Zn4GeSe5 (I4)

This crystal was built from Ca4GeSe5 (I4) by replacing Ca by Zn.

Method
HSE06: hybrid DFT (our DFT code), gave the structure
r2SCAN: meta-GGA DFT (our DFT code), relaxed for itself
PET-OMAD-S: machine-learned potential, relaxed for itself
MS2: meta-GGA DFT (GPAW), at the HSE06 geometry

Computing times, on virtual CPUs of a shared AMD EPYC server
Method | k-points | One run
HSE06 (our DFT code) | 3×3×3 | 1.7 min on 1 CPU
r2SCAN (our DFT code) | 5×5×5 | 74 s on 1 CPU
MS2 (GPAW) | 5×5×5 | not given
HSEsol (our DFT code) | 3×3×3 | 84 s on 1 CPU
PET-OMAD-S | n/a | under 1 s on 1 CPU
One run is the wall time to compute the 10-atom cell from scratch, at fixed geometry with those k-points, plus any analysis of its bands, orbitals and charges, which differs between methods. Semilocal runs correct the energies, forces and stresses of HSE06 (our DFT code) and HSEsol (our DFT code) for a coarse k-mesh, and a single run's time leaves them out.

A machine-learned potential finds that this structure, once disturbed, distorts and gains at least 108 meV per atom. The HSE06 k-mesh is coarse, which can put its gap about 0.05 eV off.

Structure
Tetragonal, I4 (No. 79), with a = 8.215 Å, c = 6.173 Å
Zn 8c (0.393, 0.199, 0.445)
Ge 2a (0, 0, 0.471)
Se 2a (0, 0, 0.057), 8c (0.391, 0.187, 0.046)

Zn has 5 Se at 2.47 to 2.71 Å; Ge has 5 Se at 2.56 to 2.76 Å.

Properties
Property | Method and value
Band gap (eV) | HSE06 gives 1.40, r2SCAN gives 1.00, MS2 gives 0.92
Formation energy (eV/atom) | HSE06 gives −0.526, r2SCAN gives −0.508, PET-OMAD-S gives −0.414
Volume per atom (Å³) | HSE06 gives 20.83, r2SCAN gives 20.61, PET-OMAD-S gives 20.05
Bulk modulus (GPa) | PET-OMAD-S gives 60
Harmonic-mean electron mass (m_e) | r2SCAN gives 0.252
Shear modulus (GPa) | PET-OMAD-S gives 30
Debye temperature from elasticity (K) | PET-OMAD-S gives 272
Highest TO phonon at Γ (cm⁻¹) | HSE06 gives 197, r2SCAN gives 197, PET-OMAD-S gives 198

In HSE06 the gap is indirect. VdW-DF2 in the program VASP disagrees on the volume per atom, giving 23.95 Å³. LDA in the program VASP disagrees on the band gap, giving 0.50 eV.

Stability
At 0 K, HSE06 finds no imaginary vibration at the zone centre.